Relaxed structures: Ag5Zn2Ga4

One point defect at a time was put into Ag5Zn2Ga4: Ag vacancy (site 2 of 3); Ag vacancy (site 3 of 3). The perfect cell has 33 atoms. Its lattice was held, and the atoms relaxed.

Ag5Zn2Ga4 (P-1), relaxed in r2SCAN:
{"group": "P-1", "cell": {"a": 3.086, "b": 6.513, "c": 9.372, "alpha": 94.32, "beta": 99.48, "gamma": 90.0}, "sites": [["Ag", "1a", 0, 0, 0], ["Ag", "2i", 0.318, 0.5218, 0.6351], ["Ag", "2i", 0.3683, 0.9711, 0.7354], ["Ga", "2i", 0.2273, 0.8267, 0.4561], ["Ga", "2i", 0.4582, 0.6618, 0.9154], ["Zn", "2i", 0.0836, 0.6815, 0.1709]]}

Ag5Zn2Ga4 (P-1), relaxed in PBEsol:
{"group": "P-1", "cell": {"a": 3.025, "b": 6.491, "c": 9.34, "alpha": 93.8, "beta": 99.32, "gamma": 90.0}, "sites": [["Ag", "1a", 0, 0, 0], ["Ag", "2i", 0.3172, 0.5211, 0.6356], ["Ag", "2i", 0.3675, 0.9724, 0.7346], ["Ga", "2i", 0.2288, 0.8245, 0.4582], ["Ga", "2i", 0.4562, 0.6627, 0.913], ["Zn", "2i", 0.0843, 0.6831, 0.171]]}

A neutral Ag vacancy (site 2 of 3) in Ag5Zn2Ga4 (P-1), 33-atom cell, relaxed in r2SCAN:
32
Lattice="-0.4963 -3.0858 6.4936 0.4963 -6.1716 -6.4936 9.2439 1.5429 -0.001" pbc="T T T"
Ag 0.495 -6.163 -6.467
Ga 5.425 -4.745 -5.269
Zn 7.95 -4.801 -4.356
Ga 1.093 -4.642 -4.265
Ag 3.651 -4.658 -3.303
Ag 6.114 -3.075 -3.17
Ga 8.452 -6.215 -2.192
Ga 8.63 -3.182 -2.228
Zn 1.746 -6.255 -2.054
Zn 1.715 -3.057 -2.097
Ga 4.401 -6.224 -1.169
Ga 4.321 -3.079 -1.151
Ag 6.828 -3.104 -0.229
Ag 6.8 0.005 -0.211
Ag 6.81 -6.194 -0.056
Ag 0.003 -6.19 0.01
Ag 9.235 -1.543 -0.033
Ag 2.452 -1.527 0.13
Ag 2.43 -4.636 0.153
Ag 2.441 -7.701 0.262
Ga 4.93 -4.615 1.087
Ga 4.971 -1.534 1.109
Zn 7.54 -4.58 2.104
Zn 7.458 -1.469 2.074
Ga 0.607 -4.567 2.195
Ga 0.65 -1.562 2.177
Ag 3.126 -4.607 3.092
Ag 3.226 -1.44 3.052
Ag 5.613 -3.076 3.364
Ga 8.128 -3.016 4.291
Zn 1.242 -2.986 4.419
Ga 3.798 -2.995 5.326

A neutral Ag vacancy (site 2 of 3) in Ag5Zn2Ga4 (P-1), 33-atom cell, relaxed in PBEsol:
32
Lattice="-0.4652 -3.0246 6.4742 0.4652 -6.0492 -6.4742 9.2163 1.5123 0.0412" pbc="T T T"
Ag 0.466 -6.038 -6.462
Ga 5.355 -4.66 -5.219
Zn 7.919 -4.703 -4.312
Ga 1.1 -4.562 -4.266
Ag 3.613 -4.551 -3.279
Ag 6.092 -3.014 -3.145
Ga 8.574 -3.089 -2.172
Ga 8.291 -6.086 -2.127
Zn 1.704 -2.999 -2.072
Zn 1.727 -6.124 -2.039
Ga 4.475 -6.093 -1.216
Ga 4.336 -3.005 -1.143
Ag 6.801 -3.046 -0.176
Ag 6.772 0.002 -0.168
Ag 0.004 -6.068 -0.001
Ag 9.211 -1.512 0.019
Ag 6.781 -6.074 0.051
Ag 2.44 -4.544 0.132
Ag 2.453 -1.496 0.135
Ag 2.45 -7.536 0.236
Ga 4.881 -4.522 1.127
Ga 4.944 -1.504 1.156
Zn 7.539 -4.473 2.132
Zn 7.456 -1.447 2.097
Ga 0.659 -4.491 2.171
Ga 0.677 -1.524 2.166
Ag 3.129 -4.515 3.112
Ag 3.203 -1.441 3.067
Ag 5.618 -3.01 3.385
Ga 8.108 -2.974 4.327
Zn 1.239 -2.932 4.413
Ga 3.827 -2.952 5.322

A neutral Ag vacancy (site 3 of 3) in Ag5Zn2Ga4 (P-1), 33-atom cell, relaxed in r2SCAN:
32
Lattice="-0.4963 -3.0858 6.4936 0.4963 -6.1716 -6.4936 9.2439 1.5429 -0.001" pbc="T T T"
Ga 5.522 -4.465 -5.46
Zn 7.995 -4.625 -4.447
Ga 1.066 -4.628 -4.282
Ag 3.638 -4.633 -3.443
Ag 6.101 -6.167 -3.169
Ag 6.118 -3.098 -3.103
Ga 8.626 -3.132 -2.163
Ga 8.566 -6.166 -2.148
Zn 1.733 -3.092 -2.069
Zn 1.761 -6.167 -2.042
Ga 4.399 -6.14 -1.133
Ga 4.3 -3.126 -1.135
Ag 6.81 -3.106 -0.179
Ag 6.802 -0.002 -0.14
Ag 9.199 -7.674 -0.013
Ag 9.205 -4.674 0.009
Ag 9.239 -1.541 0.006
Ag 2.423 -7.718 0.2
Ag 2.423 -4.627 0.199
Ag 2.42 -1.538 0.194
Ga 5.021 -4.751 1.073
Ga 4.933 -1.593 1.1
Zn 7.489 -4.634 2.059
Zn 7.509 -1.558 2.09
Ga 0.604 -4.634 2.209
Ga 0.592 -1.525 2.205
Ag 3.158 -4.616 3.074
Ag 3.142 -1.535 3.096
Ag 5.608 -3.076 3.423
Ga 8.13 -3.064 4.331
Zn 1.252 -3.063 4.43
Ga 3.801 -3.064 5.392

A neutral Ag vacancy (site 3 of 3) in Ag5Zn2Ga4 (P-1), 33-atom cell, relaxed in PBEsol:
32
Lattice="-0.4652 -3.0246 6.4742 0.4652 -6.0492 -6.4742 9.2163 1.5123 0.0412" pbc="T T T"
Ga 5.445 -4.404 -5.398
Zn 7.951 -4.51 -4.42
Ga 1.075 -4.546 -4.278
Ag 3.604 -4.536 -3.407
Ag 6.061 -6.041 -3.184
Ag 6.096 -3.035 -3.071
Ga 8.577 -3.051 -2.113
Zn 1.747 -6.047 -2.017
Ga 8.431 -6.032 -2.045
Zn 1.727 -3.033 -2.043
Ga 4.448 -6.027 -1.121
Ga 4.305 -3.039 -1.132
Ag 6.783 -3.041 -0.14
Ag 6.776 -0.009 -0.103
Ag 9.179 -7.536 0.028
Ag 0.001 -3.025 0.013
Ag 9.19 -4.568 0.056
Ag 2.427 -7.566 0.193
Ag 2.438 -4.536 0.194
Ag 2.415 -1.506 0.203
Ga 4.981 -4.635 1.113
Ga 4.896 -1.56 1.137
Zn 7.475 -4.551 2.067
Zn 7.511 -1.53 2.117
Ga 0.648 -4.545 2.197
Ga 0.605 -1.497 2.213
Ag 3.159 -4.523 3.085
Ag 3.132 -1.51 3.115
Ag 5.618 -3.015 3.426
Zn 1.254 -3.002 4.432
Ga 8.104 -3.022 4.36
Ga 3.834 -3.018 5.371
